Relaxed structures: Au4Al

Films of Au4Al were cut with (001), (100), (110) or (101) faces. Each has the bulk's composition, and bare surfaces. Indices refer to the conventional cell of the ordered crystal (I4/m). On the cubic axes of the simpler crystal in which Al and Au aren't told apart, (001) is of the type {100}, (100) is of the type {210}, (110) is of the type {310} and (101) is of the type {521}. The in-plane lattice was held at the bulk's, and all atoms relaxed.

Au4Al (I4/m), relaxed in r2SCAN:
{"group": "I4/m", "cell": {"a": 7.386, "c": 3.107}, "sites": [["Al", "2a", 0, 0, 0], ["Au", "8h", 0.0796, 0.2775, 0.5]]}

The (001) surface of Au4Al (I4/m), 9.5 Å film, relaxed in r2SCAN:
30
Lattice="7.3853 0 0 0 7.3853 0 0 0 20.9249" pbc="T T F"
Au 5.471 0.63 6.731
Au 0.63 1.914 6.731
Al 3.693 3.693 6.722
Au 6.755 5.471 6.731
Au 1.914 6.755 6.731
Au 3.178 1.557 7.995
Au 5.828 3.178 7.995
Au 1.557 4.207 7.995
Au 4.207 5.828 7.995
Al 0 0 8.26
Al 3.693 3.693 9.561
Au 5.356 0.579 9.81
Au 0.579 2.029 9.81
Au 6.807 5.356 9.81
Au 2.029 6.807 9.81
Au 3.114 1.664 11.115
Au 5.722 3.114 11.115
Au 1.664 4.271 11.115
Au 4.271 5.722 11.115
Al 0 0 11.364
Al 3.693 3.693 12.665
Au 5.25 0.514 12.93
Au 0.514 2.135 12.93
Au 6.871 5.25 12.93
Au 2.135 6.871 12.93
Al 0 0 14.202
Au 3.062 1.778 14.194
Au 5.607 3.062 14.194
Au 1.778 4.323 14.194
Au 4.323 5.607 14.194

The (001) surface of Au4Al (I4/m), 9.5 Å film, relaxed in PBEsol:
30
Lattice="7.2705 0 0 0 7.2705 0 0 0 20.9249" pbc="T T F"
Au 5.362 0.655 6.673
Au 0.655 1.908 6.673
Al 3.635 3.635 6.675
Au 6.615 5.362 6.673
Au 1.908 6.615 6.673
Au 3.095 1.525 8.033
Au 5.746 3.095 8.033
Au 1.525 4.175 8.033
Au 4.175 5.746 8.033
Al 0 0 8.204
Al 3.635 3.635 9.607
Au 5.25 0.617 9.747
Au 0.617 2.02 9.747
Au 6.653 5.25 9.747
Au 2.02 6.653 9.747
Au 3.018 1.615 11.178
Au 5.656 3.018 11.178
Au 1.615 4.252 11.178
Au 4.252 5.656 11.178
Al 0 0 11.318
Al 3.635 3.635 12.721
Au 5.16 0.54 12.892
Au 0.54 2.111 12.892
Au 6.731 5.16 12.892
Au 2.111 6.731 12.892
Al 0 0 14.249
Au 2.98 1.727 14.251
Au 5.543 2.98 14.251
Au 1.727 4.291 14.251
Au 4.291 5.543 14.251

The (100) surface of Au4Al (I4/m), 10.8 Å film, relaxed in r2SCAN:
15
Lattice="7.3853 0 0 0 3.1069 0 0 0 23.4022" pbc="T T F"
Au 5.141 0 6.59
Au 7.378 1.553 6.955
Al 3.703 1.553 7.95
Au 1.732 0 8.479
Au 6.798 1.553 9.708
Au 4.332 0 9.992
Au 2.082 1.553 11.089
Al 0 0 11.701
Au 5.303 1.553 12.313
Au 3.053 0 13.41
Au 0.587 1.553 13.694
Au 5.654 0 14.923
Al 3.682 1.553 15.452
Au 0.008 1.553 16.448
Au 2.244 0 16.812

The (100) surface of Au4Al (I4/m), 10.8 Å film, relaxed in PBEsol:
15
Lattice="7.2705 0 0 0 3.1264 0 0 0 23.4022" pbc="T T F"
Au 5.167 0 6.808
Au 0.115 1.563 7.009
Al 3.623 1.563 8.021
Au 1.69 0 8.639
Au 6.659 1.563 9.721
Au 4.282 0 10.067
Au 2.057 1.563 11.08
Al 0 0 11.701
Au 5.213 1.563 12.322
Au 2.988 0 13.335
Au 0.611 1.563 13.682
Au 5.581 0 14.763
Al 3.647 1.563 15.381
Au 7.156 1.563 16.393
Au 2.103 0 16.594

The (110) surface of Au4Al (I4/m), 10.2 Å film, relaxed in r2SCAN:
10
Lattice="5.448 0.0646 0 -0.9211 2.9673 0 0 0 21.8159" pbc="T T F"
Au 1.685 0.523 6.616
Au 3.447 2.696 6.556
Al -0.178 1.571 8.081
Au 3.399 2.682 9.623
Au 1.566 0.486 9.764
Au 3.421 1.062 12.052
Au 0.667 1.834 12.193
Al 4.245 2.944 13.735
Au 3.303 1.025 15.2
Au 0.62 1.819 15.26

The (110) surface of Au4Al (I4/m), 10.2 Å film, relaxed in PBEsol:
10
Lattice="5.3733 0.0312 0 -0.9269 2.9859 0 0 0 21.8159" pbc="T T F"
Au 3.364 2.681 6.624
Au 1.644 0.51 6.677
Al -0.204 1.573 8.133
Au 3.321 2.668 9.668
Au 1.54 0.478 9.779
Au 3.37 1.046 12.037
Au 0.662 1.842 12.148
Al 4.187 2.937 13.683
Au 3.266 1.014 15.139
Au 0.619 1.829 15.192

The (101) surface of Au4Al (I4/m), 11.6 Å film, relaxed in r2SCAN:
20
Lattice="5.4478 0.0185 0 -0.4604 5.4284 0 0 0 24.1252" pbc="T T F"
Au 3.961 3.769 6.984
Au 4.98 1.124 7.087
Al 0.716 4.656 7.669
Au 1.842 2.391 8.053
Au 3.195 0.047 8.959
Au 4.739 2.844 9.581
Au 0.468 0.254 10.051
Al 1.571 3.601 10.437
Au 2.912 1.585 11.346
Au 3.618 4.397 11.814
Au 0.235 2.09 12.311
Au 0.941 4.902 12.779
Al 2.282 2.885 13.688
Au 3.845 0.804 14.074
Au 4.561 3.66 14.544
Au 1.118 1.011 15.166
Au 2.011 4.095 16.073
Al 3.137 1.831 16.456
Au 4.32 5.381 17.038
Au -0.109 2.717 17.141

The (101) surface of Au4Al (I4/m), 11.6 Å film, relaxed in PBEsol:
20
Lattice="5.3733 0.0089 0 -0.4634 5.3533 0 0 0 24.1252" pbc="T T F"
Au 3.827 3.822 6.938
Au 4.822 1.196 7.152
Al 0.713 4.634 7.606
Au 1.829 2.322 8.077
Au 2.71 5.343 9.053
Au 4.563 2.88 9.516
Au 0.496 0.355 10.006
Al 1.48 3.508 10.46
Au 2.873 1.547 11.392
Au 3.616 4.33 11.802
Au 0.173 2.058 12.324
Au 0.915 4.842 12.733
Al 2.308 2.881 13.665
Au 3.756 0.681 14.119
Au 4.599 3.518 14.609
Au 1.078 1.046 15.073
Au 1.96 4.067 16.048
Al 3.075 1.755 16.519
Au 4.34 5.201 16.974
Au -0.038 2.567 17.187
